Relaxed structures: MnFe3Te4

In MnFe3Te4, every Fe atom was replaced by Cr, Co or Cu. Each began in the structure of MnFe3Te4, and the atoms and the lattice relaxed within its symmetry.

MnFe3Te4 (P-42m), spin-polarized, relaxed in LDA (our DFT code):
{"group": "P-42m", "cell": {"a": 5.553, "c": 5.442}, "sites": [["Fe", "1c", 0, 0, 0.5], ["Fe", "2e", 0, 0.5, 0], ["Mn", "1a", 0, 0, 0], ["Te", "4n", 0.2644, 0.2644, 0.7339]]}

MnFe3Te4 (P-42m), spin-polarized, relaxed in r2SCAN (our DFT code) (doubtful):
{"group": "P-42m", "cell": {"a": 6.148, "c": 5.769}, "sites": [["Fe", "1c", 0, 0, 0.5], ["Fe", "2e", 0, 0.5, 0], ["Mn", "1a", 0, 0, 0], ["Te", "4n", 0.2605, 0.2605, 0.741]]}

MnCr3Te4 (P-42m), spin-polarized, relaxed in LDA (our DFT code):
{"group": "P-42m", "cell": {"a": 5.632, "c": 5.867}, "sites": [["Cr", "1c", 0, 0, 0.5], ["Cr", "2e", 0, 0.5, 0], ["Mn", "1a", 0, 0, 0], ["Te", "4n", 0.2707, 0.2707, 0.7352]]}

MnCr3Te4 (P-42m), spin-polarized, relaxed in r2SCAN (our DFT code):
{"group": "P-42m", "cell": {"a": 5.916, "c": 6.766}, "sites": [["Cr", "1c", 0, 0, 0.5], ["Cr", "2e", 0, 0.5, 0], ["Mn", "1a", 0, 0, 0], ["Te", "4n", 0.2585, 0.2585, 0.7479]]}

MnCu3Te4 (P-43m), spin-polarized, relaxed in LDA (our DFT code):
{"group": "P-43m", "cell": {"a": 5.67}, "sites": [["Cu", "3d", 0, 0, 0.5], ["Mn", "1a", 0, 0, 0], ["Te", "4e", 0.2595, 0.2595, 0.2595]]}

MnCu3Te4 (P-42m), held on the lattice of MnFe3Te4, spin-polarized, relaxed in PBEsol (VASP) (doubtful):
{"group": "P-42m", "cell": {"a": 5.684, "c": 5.617}, "sites": [["Cu", "1c", 0, 0, 0.5], ["Cu", "2e", 0, 0.5, 0], ["Mn", "1a", 0, 0, 0], ["Te", "4n", 0.2661, 0.2661, 0.7336]]}

MnCu3Te4 (P-42m), held on the lattice of MnFe3Te4, spin-polarized, relaxed in LDA (our DFT code):
{"group": "P-42m", "cell": {"a": 5.553, "c": 5.442}, "sites": [["Cu", "1c", 0, 0, 0.5], ["Cu", "2e", 0, 0.5, 0], ["Mn", "1a", 0, 0, 0], ["Te", "4n", 0.2692, 0.2692, 0.7304]]}

MnCu3Te4 (P-42m), held on the lattice of MnFe3Te4, spin-polarized, relaxed in r2SCAN (our DFT code) (doubtful: a control may not isolate what it is meant to, or may not be quite as described):
{"group": "P-42m", "cell": {"a": 6.064, "c": 5.841}, "sites": [["Cu", "1c", 0, 0, 0.5], ["Cu", "2e", 0, 0.5, 0], ["Mn", "1a", 0, 0, 0], ["Te", "4n", 0.2528, 0.2528, 0.7467]]}
